Computed properties of YZnGa3 (I4mm)

This crystal was built from LaZnGa3 (I4mm) by replacing La by Y.

The DFT code relaxed the cell in PBEsol, with the DFT code's soft PAW datasets, plane waves to 420 eV, Gaussian smearing of 0.1 eV. A copy was also relaxed with the hybrid HSE06.

Computing times, on virtual CPUs of a shared AMD EPYC server
Method | k-points | One run
PBEsol | 8×8×8 | 28 s on 1 CPU
r2SCAN | 8×8×8 | 36 s on 1 CPU
HSE06 | 7×7×7 | 53 s on 4 CPUs
One run is the wall time to compute the 5-atom cell from scratch, at fixed geometry with those k-points, plus any analysis of its bands, orbitals and charges, which differs between methods.

The plasma energy is the unscreened one, from the bands' slopes on the Fermi surface, which was sampled on a fine grid of its own, and not on the k-mesh. It is not the plasmon's energy, which is shifted by transitions between bands. Among metals that have been measured, Drude fits to optical data mostly come within 10% of such values for simple and noble metals. They are up to about 40% lower for transition metals and their compounds, and lower still for strongly correlated ones. The mean over directions is a root mean square, and can be far from the value in any one direction: here the values in the basal plane and along c differ by a factor of up to 1.8. The resistivity is only the part that phonons cause in a perfect, ordered crystal, by the Boltzmann equation with harmonic phonons and no thermal expansion. In tests, half of 74 compounds measured 1.1 to 2 times r2SCAN's value, or 1.2 to 2.1 times PBEsol's, in part from their defects. A quarter measured more, carbides often several times as much, and a few about a third less than was computed. The mean over directions is the inverse of the mean conductivity, and is near a polycrystal's value. HSE06 tends to make a metal's bands too wide and its moments too large, so a GGA is often nearer to measurement.

data_YZnGa3
_symmetry_space_group_name_H-M 'I4mm'
_symmetry_Int_Tables_number 107
_cell_length_a 4.157
_cell_length_b 4.157
_cell_length_c 10.469
_cell_angle_alpha 90
_cell_angle_beta 90
_cell_angle_gamma 90
loop_
_atom_site_label
_atom_site_fract_x
_atom_site_fract_y
_atom_site_fract_z
Zn1 0 0 0.6158
Ga1 0 0 0.3918
Ga2 0 0.5 0.2481
Y1 0 0 0.9989

Formation energy (eV/atom): PBEsol gives −0.442, HSE06 gives −0.448
Volume per atom (Å³): PBEsol gives 18.09, HSE06 gives 18.78
Resistivity from phonons at 300 K (mean over directions), in μΩ cm: PBEsol gives 25.4
Drude plasma energy (mean over directions), in eV: PBEsol gives 4.06

It has no band gap in PBEsol, and the states at the Fermi level are mainly Ga p and Y d. It has none in HSE06 either.

At 0 K, PBEsol finds no imaginary vibration in a supercell of 135 atoms, though the machine-learned potential PET-OMAD-S finds almost no stiffness against one strain.